Relaxed structures: Y3NiIn2Ga3

In Y3NiIn2Ga3, one Ga atom in 9 was replaced by Al, Zn or Cd. All runs used one cell of 27 atoms, in which the atoms and the lattice relaxed.

Y3NiIn2Ga3 (P31m), relaxed in r2SCAN:
{"group": "P31m", "cell": {"a": 7.139, "c": 4.315}, "sites": [["Ga", "3c", 0, 0.2236, 0.5002], ["In", "2b", "1/3", "2/3", 0.4999], ["Ni", "1a", 0, 0, 0.0001], ["Y", "3c", 0, 0.6162, 0.9999]]}

Y3NiIn2Ga3 (P31m), relaxed in PBEsol:
{"group": "P31m", "cell": {"a": 7.073, "c": 4.271}, "sites": [["Ga", "3c", 0, 0.7756, 0.4998], ["In", "2b", "1/3", "2/3", 0.5002], ["Ni", "1a", 0, 0, 0.9999], ["Y", "3c", 0, 0.3854, 0.0001]]}

Y3NiIn2Ga3 (P31m), relaxed in HSE06:
{"group": "P31m", "cell": {"a": 7.115, "c": 4.345}, "sites": [["Ga", "3c", 0, 0.7748, 0.4998], ["In", "2b", "1/3", "2/3", 0.5002], ["Ni", "1a", 0, 0, 0.9999], ["Y", "3c", 0, 0.3866, 0.0001]]}

Al substituting for Ga in Y3NiIn2Ga3 (P31m), 1 in 9, relaxed in r2SCAN:
27
Lattice="7.1123 0 4.3195 -3.5565 6.2015 4.32 -3.5565 -6.2015 4.32" pbc="T T T"
Ga 0.799 -1.389 2.16
Ga -1.589 0 2.154
Ga 0.799 1.389 2.16
Y -1.366 -2.374 4.328
Ni 0.004 0 4.32
Y 2.75 0 4.317
Ni 7.092 0 4.31
Y -1.366 2.374 4.328
In 0.023 -4.145 6.472
In -3.572 -2.065 6.484
In 3.551 -2.061 6.485
Ga 0.792 -1.384 6.476
Ga -1.599 0 6.494
Ga 0.792 1.384 6.476
In -3.572 2.065 6.484
In 3.551 2.061 6.485
In 0.023 4.145 6.472
Y -1.362 -2.403 8.622
Y -4.377 0 8.641
Ni -0.031 0 8.647
Y 2.721 0 8.643
Y -1.362 2.403 8.622
Y 2.191 -3.812 8.651
Y 2.191 3.812 8.651
Ga 0.782 -1.405 10.8
Al -1.541 0 10.792
Ga 0.782 1.405 10.8

Al substituting for Ga in Y3NiIn2Ga3 (P31m), 1 in 9, relaxed in PBEsol:
27
Lattice="7.053 0 4.2736 -3.5268 6.1432 4.274 -3.5268 -6.1432 4.274" pbc="T T T"
Ga 0.795 -1.381 2.136
Ga -1.582 0 2.131
Ga 0.795 1.381 2.136
Y -1.36 -2.362 4.281
Ni 0.002 0 4.274
Y 2.733 0 4.271
Ni 7.035 0 4.265
Y -1.36 2.362 4.281
In 0.02 -4.104 6.404
In -3.539 -2.045 6.416
In 3.522 -2.042 6.416
Ga 0.788 -1.377 6.408
Ga -1.591 0 6.424
Ga 0.788 1.377 6.408
In -3.539 2.045 6.416
In 3.522 2.042 6.416
In 0.02 4.104 6.404
Y -1.356 -2.39 8.531
Y -4.332 0 8.549
Y -1.356 2.39 8.531
Y 2.167 -3.765 8.56
Ni -0.025 0 8.554
Y 2.712 0 8.551
Y 2.167 3.765 8.56
Ga 0.781 -1.395 10.685
Al -1.541 0 10.678
Ga 0.781 1.395 10.685

Al substituting for Ga in Y3NiIn2Ga3 (P31m), 1 in 9, relaxed in HSE06:
27
Lattice="7.0979 0 4.3484 -3.549 6.1768 4.3486 -3.549 -6.1768 4.3486" pbc="T T T"
Ga 0.804 -1.392 2.174
Ga -1.599 0 2.166
Ga 0.804 1.392 2.174
Ni 0.002 0 4.348
Y 2.758 0 4.348
Y -1.373 -2.382 4.358
Y -1.373 2.382 4.358
In 0.021 -4.128 6.518
In -3.564 -2.059 6.526
In 3.546 -2.054 6.527
Ga 0.796 -1.388 6.52
Ga -1.609 0 6.54
Ga 0.796 1.388 6.52
In -3.564 2.059 6.526
In 3.546 2.054 6.527
In 0.021 4.128 6.518
Y 2.178 -3.783 8.705
Y -1.371 -2.407 8.681
Y -4.35 0 8.696
Ni -0.028 0 8.709
Y 2.737 0 8.699
Y -1.371 2.407 8.681
Y 2.178 3.783 8.705
Ga 0.791 -1.407 10.87
Al -1.55 0 10.863
Ga 0.791 1.407 10.87
Ni -0.018 0 13.032

Zn substituting for Ga in Y3NiIn2Ga3 (P31m), 1 in 9, relaxed in r2SCAN:
27
Lattice="7.118 0 4.3344 -3.5592 6.1584 4.3348 -3.5592 -6.1584 4.3348" pbc="T T T"
Ni 0.028 0 0.043
Ga 0.815 -1.387 2.174
Ga -1.582 0 2.162
Ga 0.815 1.387 2.174
Y -1.375 -2.371 4.348
Ni 0.006 0 4.333
Y 2.765 0 4.335
Y -1.375 2.371 4.348
In 0.035 -4.119 6.497
In 3.557 -2.062 6.504
In -3.586 -2.046 6.504
Ga 0.798 -1.377 6.498
Ga -1.607 0 6.517
Ga 0.798 1.377 6.498
In -3.586 2.046 6.504
In 3.557 2.062 6.504
In 0.035 4.119 6.497
Y -1.37 -2.377 8.646
Ni 0.017 0 8.629
Y -1.37 2.377 8.646
Y 2.192 -3.794 8.679
Y -4.372 0 8.674
Y 2.734 0 8.663
Y 2.192 3.794 8.679
Ga 0.743 -1.355 10.834
Zn -1.609 0 10.828
Ga 0.743 1.355 10.834

Zn substituting for Ga in Y3NiIn2Ga3 (P31m), 1 in 9, relaxed in PBEsol:
27
Lattice="7.0539 0 4.2911 -3.527 6.0994 4.2912 -3.527 -6.0994 4.2912" pbc="T T T"
Ni 0.028 0 0.039
Ga -1.574 0 2.141
Ga 0.81 -1.377 2.153
Ga 0.81 1.377 2.153
Y -1.368 -2.357 4.305
Ni 0.002 0 4.29
Y 2.741 0 4.293
Y -1.368 2.357 4.305
In 0.036 -4.083 6.433
In -3.553 -2.027 6.44
In 3.525 -2.041 6.438
Ga 0.793 -1.368 6.432
Ga -1.595 0 6.45
Ga 0.793 1.368 6.432
In -3.553 2.027 6.44
In 3.525 2.041 6.438
In 0.036 4.083 6.433
Ni 0.017 0 8.547
Y 2.169 -3.752 8.591
Y -1.361 -2.363 8.559
Y -4.326 0 8.585
Y 2.719 0 8.577
Y -1.361 2.363 8.559
Y 2.169 3.752 8.591
Ga 0.739 -1.347 10.725
Zn -1.593 0 10.719
Ga 0.739 1.347 10.725

Zn substituting for Ga in Y3NiIn2Ga3 (P31m), 1 in 9, relaxed in HSE06:
27
Lattice="7.1118 0 4.3557 -3.5561 6.1514 4.356 -3.5561 -6.1514 4.356" pbc="T T T"
Ni 0.033 0 0.048
Ga 0.818 -1.392 2.184
Ga -1.591 0 2.169
Ga 0.818 1.392 2.184
Y -1.383 -2.381 4.369
Ni 0.004 0 4.354
Y 2.774 0 4.357
Y -1.383 2.381 4.369
In 0.033 -4.111 6.53
In 3.553 -2.061 6.535
In -3.584 -2.045 6.537
Ga 0.8 -1.38 6.531
Ga 0.8 1.38 6.531
In -3.584 2.045 6.537
In 3.553 2.061 6.535
In 0.033 4.111 6.53
Ga -1.616 0 6.553
Y 2.183 -3.777 8.722
Y -1.377 -2.388 8.688
Y -4.354 0 8.717
Ni 0.023 0 8.667
Y 2.75 0 8.705
Y -1.377 2.388 8.688
Y 2.183 3.777 8.722
Ga 0.752 -1.361 10.886
Zn -1.616 0 10.879
Ga 0.752 1.361 10.886

Cd substituting for Ga in Y3NiIn2Ga3 (P31m), 1 in 9, relaxed in r2SCAN:
27
Lattice="7.1631 0 4.341 -3.5819 6.1804 4.3417 -3.5819 -6.1804 4.3417" pbc="T T T"
Ni 0.053 0 0.083
Ga -1.595 0 2.149
Ga 0.807 -1.392 2.18
Ga 0.807 1.392 2.18
Y -1.391 -2.362 4.335
Ni 0.005 0 4.341
Y 2.762 0 4.328
Y -1.391 2.362 4.335
In -0.015 -4.073 6.508
In 3.575 -2.067 6.505
In -3.589 -2.048 6.522
Ga 0.806 -1.373 6.504
Ga -1.614 0 6.533
Ga 0.806 1.373 6.504
In -3.589 2.048 6.522
In 3.575 2.067 6.505
In -0.015 4.073 6.508
Ni 0.059 0 8.605
Y 2.205 -3.779 8.707
Y -1.385 -2.387 8.665
Y -4.407 0 8.703
Y 2.765 0 8.673
Y -1.385 2.387 8.665
Y 2.205 3.779 8.707
Ga 0.802 -1.377 10.853
Cd -1.669 0 10.861
Ga 0.802 1.377 10.853

Cd substituting for Ga in Y3NiIn2Ga3 (P31m), 1 in 9, relaxed in PBEsol:
27
Lattice="7.1025 0 4.2952 -3.5514 6.1195 4.2955 -3.5514 -6.1195 4.2955" pbc="T T T"
Ni 0.051 0 0.074
Ga -1.588 0 2.124
Ga 0.801 -1.381 2.157
Ga 0.801 1.381 2.157
Y -1.386 -2.348 4.288
Ni 0.003 0 4.295
Y 2.743 0 4.281
Y -1.386 2.348 4.288
In -0.016 -4.034 6.439
In 3.545 -2.045 6.434
Ga 0.805 -1.364 6.433
Ga 0.805 1.364 6.433
In 3.545 2.045 6.434
In -0.016 4.034 6.439
In -3.557 -2.027 6.455
Ga -1.599 0 6.462
In -3.557 2.027 6.455
Ni 0.063 0 8.522
Y 2.181 -3.731 8.612
Y -1.377 -2.37 8.576
Y -4.364 0 8.611
Y 2.756 0 8.582
Y -1.377 2.37 8.576
Y 2.181 3.731 8.612
Ga 0.796 -1.367 10.738
Cd -1.655 0 10.746
Ga 0.796 1.367 10.738

Cd substituting for Ga in Y3NiIn2Ga3 (P31m), 1 in 9, relaxed in HSE06:
27
Lattice="7.1582 0 4.3628 -3.5796 6.1706 4.3637 -3.5796 -6.1706 4.3637" pbc="T T T"
Ni 0.054 0 0.086
Ga 0.809 -1.397 2.19
Ga -1.606 0 2.156
Ga 0.809 1.397 2.19
Y -1.4 -2.374 4.358
Ni 0.002 0 4.363
Y 2.772 0 4.351
Y -1.4 2.374 4.358
In -0.013 -4.069 6.541
In 3.572 -2.063 6.537
Ga 0.81 -1.377 6.537
Ga 0.81 1.377 6.537
In 3.572 2.063 6.537
In -0.013 4.069 6.541
In -3.588 -2.045 6.556
Ga -1.622 0 6.57
In -3.588 2.045 6.556
Ni 0.062 0 8.645
Y 2.193 -3.757 8.75
Y -1.393 -2.399 8.708
Y -4.394 0 8.747
Y 2.781 0 8.718
Y -1.393 2.399 8.708
Y 2.193 3.757 8.75
Ga 0.808 -1.384 10.907
Cd -1.663 0 10.914
Ga 0.808 1.384 10.907
